Orthorhombic In3PAsSb from first principles

The starting structure is that of InP (F-43m), with 1/3 of the P replaced by Sb and 1/3 of the P replaced by As in one ordered arrangement.

The geometry is from PBE (VASP, 450 eV cutoff) under symmetry constraints. Values from the machine-learned potential SevenNet-0 follow a separate relaxation.

Computing times, on virtual CPUs of a shared server
Method | k-points | One run
PBE (VASP) | 6×6×6 | 6.3 min on 1 CPU
SevenNet-0 | n/a | under 1 s on 1 CPU
One run is the wall time to compute the 6-atom cell from scratch, at fixed geometry with those k-points, plus any analysis of its bands, orbitals and charges, which differs between methods.

The formation energy's elemental references include orthorhombic P.

data_In3PAsSb
_symmetry_space_group_name_H-M 'Imm2'
_symmetry_Int_Tables_number 44
_cell_length_a 4.431
_cell_length_b 4.431
_cell_length_c 18.752
_cell_angle_alpha 90
_cell_angle_beta 90
_cell_angle_gamma 90
loop_
_atom_site_label
_atom_site_fract_x
_atom_site_fract_y
_atom_site_fract_z
P1 0.5 0 0.4127
As1 0 0.5 0.2559
In1 0 0 0.9885
In2 0 0 0.6744
In3 0 0 0.3371
Sb1 0.5 0 0.0815

Method | Formation energy (eV/atom) | Volume per atom (Å³) | Bulk modulus (GPa) | Highest TO phonon at Γ (cm⁻¹)
PBE | −0.165 | 30.69 | 47 | 272
SevenNet-0 | −0.165 | 30.59 | 43 | 274

It has no band gap in PBE.

At 0 K, PBE finds no imaginary vibration at the zone centre.